Relaxed structures: LaGdO3

Biaxial strain was applied to LaGdO3 in the (0001) plane. Positive strain is tensile. The atoms and the rest of the lattice relaxed, so that the only stress is the imposed one.

LaGdO3 (P3m1), spin-polarized, relaxed in PBE (VASP):
{"group": "P3m1", "cell": {"a": 3.846, "c": 6.071}, "sites": [["Gd", "1c", "2/3", "1/3", 0.26], ["La", "1a", 0, 0, 0.7653], ["O", "1a", 0, 0, 0.341], ["O", "1b", "1/3", "2/3", 0.9983], ["O", "1c", "2/3", "1/3", 0.6353]]}

LaGdO3 (P3m1), -2% biaxial strain in the (0001) plane, spin-polarized, relaxed in PBE (VASP):
{"group": "P3m1", "cell": {"a": 3.769, "c": 6.209}, "sites": [["Gd", "1c", "2/3", "1/3", 0.2589], ["La", "1a", 0, 0, 0.7648], ["O", "1a", 0, 0, 0.3439], ["O", "1b", "1/3", "2/3", 0], ["O", "1c", "2/3", "1/3", 0.6324]]}

LaGdO3 (P3m1), -1% biaxial strain in the (0001) plane, spin-polarized, relaxed in PBE (VASP):
{"group": "P3m1", "cell": {"a": 3.808, "c": 6.14}, "sites": [["Gd", "1c", "2/3", "1/3", 0.2596], ["La", "1a", 0, 0, 0.7651], ["O", "1a", 0, 0, 0.3424], ["O", "1b", "1/3", "2/3", 0.999], ["O", "1c", "2/3", "1/3", 0.6338]]}

LaGdO3 (P3m1), +1% biaxial strain in the (0001) plane, spin-polarized, relaxed in PBE (VASP):
{"group": "P3m1", "cell": {"a": 3.884, "c": 6.001}, "sites": [["Gd", "1c", "2/3", "1/3", 0.2601], ["La", "1a", 0, 0, 0.7657], ["O", "1a", 0, 0, 0.3396], ["O", "1b", "1/3", "2/3", 0.9976], ["O", "1c", "2/3", "1/3", 0.6369]]}

LaGdO3 (P3m1), +2% biaxial strain in the (0001) plane, spin-polarized, relaxed in PBE (VASP):
{"group": "P3m1", "cell": {"a": 3.923, "c": 5.932}, "sites": [["Gd", "1c", "2/3", "1/3", 0.2601], ["La", "1a", 0, 0, 0.7661], ["O", "1a", 0, 0, 0.3382], ["O", "1b", "1/3", "2/3", 0.9971], ["O", "1c", "2/3", "1/3", 0.6386]]}

LaGdO3 (P3m1), +2% biaxial strain in the (0001) plane, other dimensions held, spin-polarized, relaxed in PBE (VASP):
{"group": "P3m1", "cell": {"a": 3.923, "c": 6.071}, "sites": [["Gd", "1c", "2/3", "1/3", 0.2636], ["La", "1a", 0, 0, 0.7653], ["O", "1a", 0, 0, 0.3398], ["O", "1b", "1/3", "2/3", 0.9949], ["O", "1c", "2/3", "1/3", 0.6364]]}
